Relaxed structures from a DFT study of Ni on B's site in BAs (F-43m)

They can include metastable forms, forms that only their symmetry keeps from distorting, and reference structures, such as a clean host or a free molecule. Many lattices were held, and may come from another functional.

A supercell with the defect (32 As, 31 B and 1 Ni atoms, charge -1, net moment 2 μB), relaxed in r2SCAN:
64
Lattice="0 9.573 0 -9.573 0 0 0 0 9.573" pbc="T T T"
B -7.158 2.415 0.012
B -2.415 7.158 0.012
As -3.584 1.193 1.191
As -5.97 3.603 1.192
As -1.193 3.584 1.191
As -8.38 5.989 1.191
As -3.603 5.97 1.192
As -5.989 8.38 1.191
As -8.305 1.268 1.265
As -1.267 8.306 1.265
B -7.158 0.015 2.413
B -9.558 2.415 2.413
B -4.784 2.39 2.388
B -7.183 4.789 2.388
B -2.391 4.784 2.388
B -4.789 7.183 2.388
B -0.015 7.158 2.413
B -2.415 9.558 2.412
As -5.97 1.194 3.601
As -1.193 1.193 3.582
As -8.379 3.603 3.601
As -3.587 3.587 3.585
As -5.986 5.986 3.585
As -1.194 5.97 3.601
As -8.38 8.38 3.582
As -3.603 8.379 3.601
B -4.787 0 4.784
B 0 0 4.784
B -7.183 2.39 4.787
B -2.391 2.39 4.782
B -4.787 4.787 4.784
B 0 4.787 4.784
B -7.183 7.182 4.782
B -2.39 7.183 4.786
As -8.38 1.193 5.987
As -3.603 1.194 5.967
As -5.986 3.587 5.984
As -1.194 3.603 5.967
As -8.379 5.97 5.967
As -3.587 5.986 5.984
As -5.97 8.379 5.967
As -1.193 8.38 5.987
B -2.415 0.015 7.156
B -4.789 2.39 7.18
B -0.015 2.415 7.156
B -7.183 4.784 7.18
B -2.391 4.789 7.18
B -9.558 7.158 7.156
B -4.784 7.182 7.18
B -7.158 9.558 7.156
As -1.267 1.267 8.304
As -8.306 8.306 8.304
As -5.989 1.193 8.378
As -8.38 3.584 8.378
As -3.604 3.603 8.377
As -5.97 5.97 8.377
As -1.193 5.989 8.378
As -3.584 8.38 8.378
B -4.787 0 9.571
Ni 0 0 9.571
B -2.415 2.415 9.556
B -4.787 4.787 9.571
B 0 4.786 9.571
B -7.158 7.158 9.556

A supercell with the defect (108 As, 107 B and 1 Ni atoms, charge -1, net moment 2 μB), relaxed in r2SCAN:
216
Lattice="0 14.3596 0 -14.3596 0 0 0 0 14.3596" pbc="T T T"
B -4.784 -0.001 0.001
B -11.927 2.433 0.005
B -9.555 4.804 0
B -7.182 7.178 0.001
B -2.393 7.18 0
B -4.81 9.549 0.006
B -0.001 9.576 0.001
B -2.442 11.917 0.027
B -7.179 11.967 0
Ni -0.054 14.305 0.056
As -8.375 1.198 1.196
As -3.579 1.187 1.196
As -13.084 1.275 1.221
As -10.743 3.616 1.191
As -5.981 3.589 1.196
As -1.192 3.586 1.192
As -13.162 5.984 1.196
As -8.37 5.989 1.196
As -3.59 5.983 1.196
As -10.77 8.378 1.196
As -5.995 8.364 1.198
As -1.198 8.377 1.198
As -3.626 10.733 1.2
As -13.172 10.78 1.196
As -8.377 10.769 1.196
As -10.773 13.168 1.192
As -5.983 13.161 1.198
As -1.323 13.037 1.322
B -11.951 0.015 2.402
B -7.179 0 2.393
B -14.344 2.409 2.402
B -9.569 2.398 2.392
B -4.781 2.387 2.388
B -11.962 4.791 2.392
B -7.178 4.787 2.392
B -2.389 4.784 2.389
B -9.573 7.181 2.392
B -4.789 7.176 2.394
B 0 7.18 2.393
B -11.972 9.578 2.388
B -7.184 9.57 2.394
B -2.4 9.563 2.4
B -0.027 11.918 2.442
B -9.575 11.971 2.389
B -4.796 11.959 2.4
B -2.442 14.333 2.442
As -10.757 1.197 3.6
As -5.983 1.194 3.592
As -1.196 1.187 3.579
As -13.163 3.602 3.6
As -8.374 3.591 3.59
As -3.586 3.585 3.586
As -10.769 5.986 3.59
As -5.983 5.98 3.591
As -1.196 5.983 3.59
As -13.165 8.376 3.592
As -8.38 8.377 3.591
As -3.594 8.369 3.594
As -1.2 10.733 3.626
As -10.774 10.774 3.586
As -5.99 10.766 3.594
As -13.172 13.164 3.579
As -8.377 13.163 3.59
As -3.626 13.16 3.626
B -9.564 0.002 4.794
B -0.001 -0.001 4.784
B -11.964 2.396 4.787
B -7.178 2.394 4.785
B -2.388 2.387 4.781
B -14.357 4.796 4.794
B -9.572 4.787 4.785
B -4.784 4.783 4.784
B -11.966 7.181 4.785
B -7.18 7.179 4.786
B -2.394 7.176 4.789
B -0.006 9.549 4.81
B -9.577 9.575 4.784
B -4.789 9.571 4.789
B -11.972 11.972 4.781
B -7.184 11.965 4.789
B -2.4 11.959 4.796
B -4.81 14.354 4.81
As -13.163 1.196 5.98
As -8.372 1.197 5.986
As -3.592 1.194 5.983
As -10.768 3.591 5.982
As -5.982 3.589 5.982
As -1.196 3.589 5.981
As -13.163 5.988 5.986
As -8.377 5.983 5.983
As -3.591 5.98 5.983
As -10.771 8.378 5.982
As -5.985 8.375 5.985
As -1.198 8.364 5.995
As -13.165 10.768 5.983
As -8.38 10.769 5.983
As -3.594 10.766 5.99
As -10.77 13.163 5.981
As -5.995 13.162 5.995
As -1.198 13.161 5.983
B -11.965 0.001 7.177
B -7.182 -0.001 7.182
B -2.393 0 7.179
B -14.358 2.395 7.177
B -9.571 2.395 7.177
B -4.785 2.394 7.178
B -11.964 4.789 7.177
B -7.178 4.787 7.178
B -2.392 4.787 7.178
B -9.573 7.181 7.178
B -4.786 7.179 7.18
B -0.001 7.178 7.182
B -11.966 9.574 7.178
B -7.18 9.574 7.18
B -2.394 9.57 7.184
B -9.573 11.967 7.178
B -4.789 11.965 7.184
B 0 11.967 7.179
As -10.766 1.198 8.372
As -5.986 1.197 8.372
As -1.196 1.197 8.375
As -13.162 3.594 8.372
As -8.376 3.591 8.376
As -3.59 3.59 8.374
As -10.769 5.984 8.376
As -5.983 5.983 8.377
As -1.196 5.989 8.37
As -13.163 8.373 8.372
As -8.377 8.377 8.377
As -3.591 8.377 8.38
As -10.769 10.77 8.374
As -5.983 10.769 8.38
As -1.196 10.769 8.377
As -13.162 13.164 8.375
As -8.371 13.164 8.37
As -3.59 13.163 8.377
B -14.356 0.003 9.572
B -9.556 0 9.556
B -4.794 0.002 9.564
B -11.965 2.395 9.568
B -7.177 2.395 9.571
B -2.392 2.398 9.569
B -9.572 4.788 9.572
B -4.785 4.787 9.572
B 0 4.804 9.556
B -11.964 7.182 9.571
B -7.178 7.181 9.573
B -2.392 7.181 9.573
B -14.357 9.566 9.564
B -9.572 9.575 9.572
B -4.784 9.575 9.576
B -11.962 11.968 9.569
B -7.178 11.967 9.573
B -2.389 11.971 9.575
As -1.191 3.616 10.744
As -10.744 13.168 10.744
As -13.159 1.201 10.766
As -8.372 1.198 10.766
As -3.6 1.196 10.757
As -10.769 3.59 10.769
As -5.982 3.591 10.768
As -13.162 5.987 10.766
As -8.376 5.984 10.769
As -3.59 5.985 10.769
As -10.768 8.377 10.768
As -5.982 8.378 10.771
As -1.196 8.378 10.77
As -13.163 10.759 10.757
As -8.374 10.77 10.769
As -3.586 10.774 10.774
As -5.981 13.163 10.77
As -1.192 13.168 10.773
B -0.005 2.432 11.928
B -11.927 14.354 11.928
B -7.177 0.001 11.965
B -2.401 0.015 11.951
B -9.568 2.395 11.965
B -4.787 2.396 11.964
B -11.965 4.792 11.965
B -7.177 4.789 11.964
B -2.392 4.79 11.962
B -14.358 7.182 11.965
B -9.571 7.182 11.964
B -4.785 7.181 11.966
B -11.964 9.573 11.964
B -7.178 9.574 11.966
B -2.388 9.578 11.972
B -14.344 11.958 11.951
B -9.569 11.967 11.962
B -4.781 11.971 11.972
As -1.221 1.274 13.085
As -13.085 13.138 13.085
As -10.766 1.201 13.159
As -5.98 1.196 13.163
As -13.159 3.594 13.159
As -8.372 3.594 13.162
As -3.6 3.602 13.163
As -10.766 5.987 13.162
As -5.986 5.988 13.163
As -1.196 5.984 13.162
As -13.163 8.379 13.163
As -8.372 8.373 13.163
As -3.592 8.376 13.165
As -10.757 10.759 13.163
As -5.983 10.767 13.165
As -1.196 10.78 13.172
As -8.375 13.164 13.162
As -3.579 13.164 13.172
B -2.402 2.408 14.344
B -11.951 11.958 14.344
B -9.571 0.003 14.356
B -7.177 2.395 14.358
B -14.356 4.788 14.356
B -4.794 4.796 14.357
B -11.965 7.182 14.358
B -9.564 9.566 14.357

A supercell with the defect (32 As, 31 B and 1 Ni atoms, charge -1, net moment 2 μB), relaxed in HSE06 with r2SCAN's correction to the forces for the k-mesh:
64
Lattice="0 9.5368 0 -9.5368 0 0 0 0 9.5368" pbc="T T T"
B -7.125 2.412 0.01
B -2.411 7.126 0.011
Ni -0.005 9.532 0.006
As -3.572 1.189 1.189
As -5.947 3.59 1.19
As -1.189 3.569 1.189
As -3.594 5.943 1.19
As -8.348 5.965 1.189
As -5.967 8.347 1.189
As -8.265 1.271 1.271
As -1.285 8.252 1.284
B -7.127 0.016 2.406
B -9.521 2.41 2.406
B -4.765 2.383 2.38
B -7.154 4.772 2.38
B -2.38 4.766 2.38
B -0.011 7.126 2.411
B -4.77 7.157 2.38
B -2.411 9.526 2.411
As -5.947 1.187 3.591
As -1.189 1.189 3.572
As -8.349 3.59 3.591
As -3.575 3.572 3.575
As -1.19 5.943 3.594
As -5.964 5.962 3.575
As -8.348 8.347 3.572
As -3.594 8.346 3.594
B -9.536 0.001 4.767
B -4.768 0.003 4.769
B -7.153 2.384 4.768
B -2.38 2.383 4.765
B -9.533 4.768 4.769
B -4.767 4.77 4.767
B -7.154 7.156 4.765
B -2.38 7.157 4.77
As -3.591 1.187 5.947
As -1.19 3.59 5.947
As -8.349 5.946 5.947
As -5.947 8.347 5.947
As -8.348 1.189 5.966
As -5.963 3.573 5.963
As -3.575 5.962 5.964
As -1.189 8.347 5.967
B -2.406 0.016 7.127
B -0.011 2.411 7.126
B -9.521 7.131 7.127
B -7.126 9.526 7.126
B -4.768 2.384 7.153
B -7.153 4.769 7.153
B -2.38 4.772 7.154
B -4.765 7.156 7.154
As -5.965 1.189 8.348
As -1.271 1.271 8.266
As -8.348 3.571 8.348
As -3.591 3.59 8.349
As -5.947 5.946 8.349
As -1.189 5.965 8.348
As -8.266 8.266 8.266
As -3.572 8.347 8.348
B -4.767 0.001 9.535
B -2.406 2.41 9.521
B -9.536 4.77 9.535
B -4.768 4.768 9.533
B -7.127 7.131 9.521

A supercell with the defect (32 As, 31 B and 1 Ni atoms, charge -1, net moment 2 μB), relaxed in PBEsol with r2SCAN's correction to the forces for the k-mesh:
64
Lattice="0 9.5552 0 -9.5552 0 0 0 0 9.5552" pbc="T T T"
B -4.778 0 0
B -7.146 2.409 0.014
B -4.775 4.78 0.002
B 0 4.778 0
B -2.405 7.151 0.013
As -3.578 1.189 1.193
As -5.959 3.596 1.194
As -1.193 3.576 1.193
As -8.366 5.977 1.193
As -3.594 5.961 1.193
As -1.248 8.307 1.248
As -5.98 8.363 1.193
As -8.29 1.265 1.271
B -7.144 0.012 2.412
B -9.544 2.411 2.412
B -4.775 2.386 2.386
B -7.169 4.78 2.386
B -2.385 4.778 2.385
B -4.778 7.17 2.385
B -0.013 7.15 2.405
B -2.405 9.542 2.405
As -5.959 1.191 3.599
As -1.193 1.189 3.578
As -8.364 3.596 3.599
As -3.581 3.58 3.581
As -5.975 5.974 3.581
As -1.192 5.961 3.594
As -8.366 8.362 3.578
As -3.594 8.363 3.594
B 0 0 4.778
B -7.17 2.385 4.781
B -2.386 2.386 4.775
B -4.777 4.778 4.777
B -0.002 4.78 4.775
B -7.169 7.17 4.775
B -2.385 7.17 4.778
B -4.775 9.554 4.775
As -8.367 1.188 5.982
As -3.599 1.191 5.959
As -5.976 3.579 5.976
As -1.194 3.596 5.959
As -8.364 5.956 5.959
As -3.581 5.974 5.975
As -5.959 8.361 5.959
As -1.192 8.363 5.98
B -2.412 0.012 7.144
B -0.014 2.409 7.146
B -9.543 7.143 7.144
B -7.146 9.541 7.146
B -4.781 2.385 7.17
B -7.17 4.774 7.17
B -2.386 4.78 7.169
B -4.775 7.17 7.169
As -1.271 1.264 8.291
As -8.291 8.284 8.291
As -5.982 1.188 8.367
As -8.367 3.574 8.367
As -3.599 3.596 8.364
As -5.959 5.956 8.364
As -1.193 5.977 8.367
As -3.578 8.362 8.367
Ni -9.541 0.015 9.541
B -2.412 2.411 9.543
B -7.144 7.143 9.543
